Sc4GaAs5 (Imm2)

Sc4GaAs5 was built from In4GaN5 (Imm2; itself made from InN by substitution) by replacing N by As, then replacing In by Sc.

How was it computed?
Our DFT code relaxed the cell in r2SCAN, with our DFT code's soft PAW datasets, plane waves to 500 eV, Gaussian smearing of 0.02 eV. That geometry also served for the hybrid HSE06 (VASP). A copy was also relaxed with PBEsol (our DFT code) and the hybrid HISS+SOC (our DFT code).

Computing times, on virtual CPUs of a shared AMD EPYC server
Method | k-points | One run
r2SCAN (our DFT code) | 6×6×6 | 2 min on 1 CPU
PBEsol (our DFT code) | 6×6×6 | 84 s on 1 CPU
LAK (VASP) | 6×6×6 | not given
OFR2 (VASP) | 6×6×6 | not given
HSE06 (VASP) | 4×4×4 | not given
HISS+SOC (our DFT code) | 4×4×4 | 3.2 min on 16 CPUs
One run is the wall time to compute the 10-atom cell from scratch, at fixed geometry with those k-points, plus any analysis of its bands, orbitals and charges, which differs between methods. Semilocal runs correct the energies, forces and stresses of HSE06 (VASP) and HISS+SOC (our DFT code) for a coarse k-mesh, and a single run's time leaves them out.

HISS is a doubly range-separated hybrid on PBE, with exact exchange only at middle range. The HSE06 k-mesh is coarse, which can put its gap about 0.05 eV off.

Where are the atoms?
Orthorhombic, Imm2 (No. 44), with a = 4.193 Å, b = 21.399 Å, c = 6.065 Å
As 4d (0, 0.2995, 0.241), 4d (0, 0.0941, 0.242), 2b (0, 1/2, 0.274)
Ga 2a (0, 0, 0.002)
Sc 4d (0, 0.1972, 0.001), 4d (0, 0.4021, 0.003)

Sc has 4 As at 2.62 to 2.66 Å; Ga has 4 As at 2.49 to 2.51 Å.

What does the calculation predict?
Band gap (eV): r2SCAN gives 1.50, HSE06 gives 1.90, PBEsol gives 1.14, HISS+SOC gives 2.09
Formation energy (eV/atom): r2SCAN gives −0.938, PBEsol gives −0.676
Volume per atom (Å³): r2SCAN gives 27.21, PBEsol gives 26.62, HISS+SOC gives 27.19
Bulk modulus (GPa): PBEsol gives 59
Harmonic-mean electron mass (m_e): r2SCAN gives 1.682, PBEsol gives 1.520, HISS+SOC gives 1.094
Harmonic-mean hole mass (m_e): r2SCAN gives 1.13, PBEsol gives 1.16, HISS+SOC gives 1.05
Shear modulus (GPa): PBEsol gives 7
Debye temperature from elasticity (K): PBEsol gives 154

In r2SCAN the gap is indirect; the valence edge is mainly As p; the conduction edge is mainly Sc d.

What is known of its stability?
At 0 K, r2SCAN finds no imaginary vibration at the zone centre, though PBEsol finds a vibration that is very soft or unstable.